Relaxed structures: MgCd2SeTe2

A uniaxial stress strained MgCd2SeTe2 along [010]. Positive strain is tensile. Indices refer to the conventional cell of the ordered crystal (Cm). The atoms and the rest of the lattice relaxed, so that the only stress is the imposed one.

MgCd2SeTe2 (Cm), relaxed in RPBE (GPAW):
{"group": "Cm", "cell": {"a": 15.229, "b": 4.612, "c": 6.49, "beta": 115.08}, "sites": [["Cd", "2a", 0.0016, 0, 0.9839], ["Cd", "2a", 0.3406, 0, 0.3491], ["Mg", "2a", 0.1569, 0.5, 0.6677], ["Se", "2a", 0.0028, 0.5, 0.7505], ["Te", "2a", 0.1658, 0, 0.4225], ["Te", "2a", 0.3323, 0.5, 0.0762]]}

MgCd2SeTe2 (Cm), relaxed in r2SCAN+D4 (VASP):
{"group": "Cm", "cell": {"a": 14.875, "b": 4.505, "c": 6.331, "beta": 115.04}, "sites": [["Cd", "2a", 0.0015, 0, 0.9819], ["Cd", "2a", 0.3409, 0, 0.3507], ["Mg", "2a", 0.1567, 0.5, 0.6679], ["Se", "2a", 0.0031, 0.5, 0.7513], ["Te", "2a", 0.1655, 0, 0.4224], ["Te", "2a", 0.3322, 0.5, 0.0757]]}

MgCd2SeTe2 (Cm), -1.5% uniaxial strain along [010], relaxed in PBEsol (VASP):
{"group": "Cm", "cell": {"a": 14.865, "b": 4.419, "c": 6.375, "beta": 115.33}, "sites": [["Cd", "2a", 0.0013, 0, 0.9842], ["Cd", "2a", 0.3412, 0, 0.3517], ["Mg", "2a", 0.1565, 0.5, 0.6691], ["Se", "2a", 0.0019, 0.5, 0.7507], ["Te", "2a", 0.1661, 0, 0.4182], ["Te", "2a", 0.333, 0.5, 0.0761]]}

MgCd2SeTe2 (Cm), -1.5% uniaxial strain along [010], relaxed in r2SCAN+D4 (VASP):
{"group": "Cm", "cell": {"a": 14.9, "b": 4.437, "c": 6.398, "beta": 115.27}, "sites": [["Cd", "2a", 0.0015, 0, 0.9837], ["Cd", "2a", 0.341, 0, 0.3523], ["Mg", "2a", 0.1568, 0.5, 0.6691], ["Se", "2a", 0.0031, 0.5, 0.7499], ["Te", "2a", 0.1656, 0, 0.4207], ["Te", "2a", 0.3321, 0.5, 0.0743]]}

MgCd2SeTe2 (Cm), +1.5% uniaxial strain along [010], relaxed in PBEsol (VASP):
{"group": "Cm", "cell": {"a": 14.81, "b": 4.554, "c": 6.241, "beta": 114.86}, "sites": [["Cd", "2a", 0.0014, 0, 0.9809], ["Cd", "2a", 0.3412, 0, 0.3486], ["Mg", "2a", 0.1563, 0.5, 0.6665], ["Se", "2a", 0.0019, 0.5, 0.7536], ["Te", "2a", 0.1661, 0, 0.4216], ["Te", "2a", 0.3331, 0.5, 0.0788]]}

MgCd2SeTe2 (Cm), +1.5% uniaxial strain along [010], relaxed in r2SCAN+D4 (VASP):
{"group": "Cm", "cell": {"a": 14.851, "b": 4.573, "c": 6.26, "beta": 114.78}, "sites": [["Cd", "2a", 0.0016, 0, 0.9802], ["Cd", "2a", 0.341, 0, 0.3493], ["Mg", "2a", 0.1566, 0.5, "2/3"], ["Se", "2a", 0.0031, 0.5, 0.7528], ["Te", "2a", 0.1655, 0, 0.4241], ["Te", "2a", 0.3322, 0.5, 0.077]]}

MgCd2SeTe2 (Cm), +1.5% uniaxial strain along [010], relaxed in PBE (CP2K):
{"group": "Cm", "cell": {"a": 15.091, "b": 4.645, "c": 6.369, "beta": 114.87}, "sites": [["Cd", "2a", 0.0018, 0, 0.9827], ["Cd", "2a", 0.3403, 0, 0.3466], ["Mg", "2a", 0.1566, 0.5, 0.6673], ["Se", "2a", 0.0019, 0.5, 0.7525], ["Te", "2a", 0.166, 0, 0.4215], ["Te", "2a", 0.3334, 0.5, 0.0793]]}

MgCd2SeTe2 (Cm), +3% uniaxial strain along [010], relaxed in PBEsol (VASP):
{"group": "Cm", "cell": {"a": 14.785, "b": 4.621, "c": 6.17, "beta": 114.6}, "sites": [["Cd", "2a", 0.0015, 0, 0.9793], ["Cd", "2a", 0.3413, 0, 0.3472], ["Mg", "2a", 0.1562, 0.5, 0.6651], ["Se", "2a", 0.0019, 0.5, 0.7551], ["Te", "2a", 0.1661, 0, 0.4232], ["Te", "2a", 0.3331, 0.5, 0.0801]]}

MgCd2SeTe2 (Cm), +3% uniaxial strain along [010], relaxed in RPBE (GPAW):
{"group": "Cm", "cell": {"a": 15.18, "b": 4.75, "c": 6.366, "beta": 114.65}, "sites": [["Cd", "2a", 0.0017, 0, 0.9815], ["Cd", "2a", 0.3407, 0, 0.3467], ["Mg", "2a", 0.1567, 0.5, 0.6652], ["Se", "2a", 0.0028, 0.5, 0.7527], ["Te", "2a", 0.1658, 0, 0.4254], ["Te", "2a", 0.3322, 0.5, 0.0785]]}

MgCd2SeTe2 (Cm), +3% uniaxial strain along [010], relaxed in r2SCAN+D4 (VASP):
{"group": "Cm", "cell": {"a": 14.829, "b": 4.64, "c": 6.187, "beta": 114.51}, "sites": [["Cd", "2a", 0.0016, 0, 0.9785], ["Cd", "2a", 0.341, 0, 0.3478], ["Mg", "2a", 0.1566, 0.5, 0.6654], ["Se", "2a", 0.0031, 0.5, 0.7542], ["Te", "2a", 0.1655, 0, 0.4258], ["Te", "2a", 0.3323, 0.5, 0.0782]]}

MgCd2SeTe2 (Cm), +3% uniaxial strain along [010], relaxed in PBE (CP2K):
{"group": "Cm", "cell": {"a": 15.055, "b": 4.714, "c": 6.307, "beta": 114.64}, "sites": [["Cd", "2a", 0.0013, 0, 0.981], ["Cd", "2a", 0.3405, 0, 0.3465], ["Mg", "2a", 0.1571, 0.5, 0.6649], ["Se", "2a", 0.0022, 0.5, 0.7542], ["Te", "2a", 0.1658, 0, 0.4222], ["Te", "2a", 0.3332, 0.5, 0.0812]]}

MgCd2SeTe2 (Cm), +3% uniaxial strain along [010], other dimensions held, relaxed in PBEsol (VASP):
{"group": "Cm", "cell": {"a": 14.836, "b": 4.621, "c": 6.309, "beta": 115.1}, "sites": [["Cd", "2a", 0.0013, 0, 0.9797], ["Cd", "2a", 0.3413, 0, 0.3474], ["Mg", "2a", 0.1563, 0.5, 0.6652], ["Se", "2a", 0.0019, 0.5, 0.7546], ["Te", "2a", 0.166, 0, 0.4222], ["Te", "2a", 0.3333, 0.5, 0.081]]}

MgCd2SeTe2 (Cm), +3% uniaxial strain along [010], other dimensions held, relaxed in r2SCAN+D4 (VASP):
{"group": "Cm", "cell": {"a": 14.875, "b": 4.64, "c": 6.331, "beta": 115.04}, "sites": [["Cd", "2a", 0.0015, 0, 0.9791], ["Cd", "2a", 0.341, 0, 0.3478], ["Mg", "2a", 0.1566, 0.5, 0.6654], ["Se", "2a", 0.0031, 0.5, 0.7538], ["Te", "2a", 0.1655, 0, 0.425], ["Te", "2a", 0.3324, 0.5, 0.0789]]}
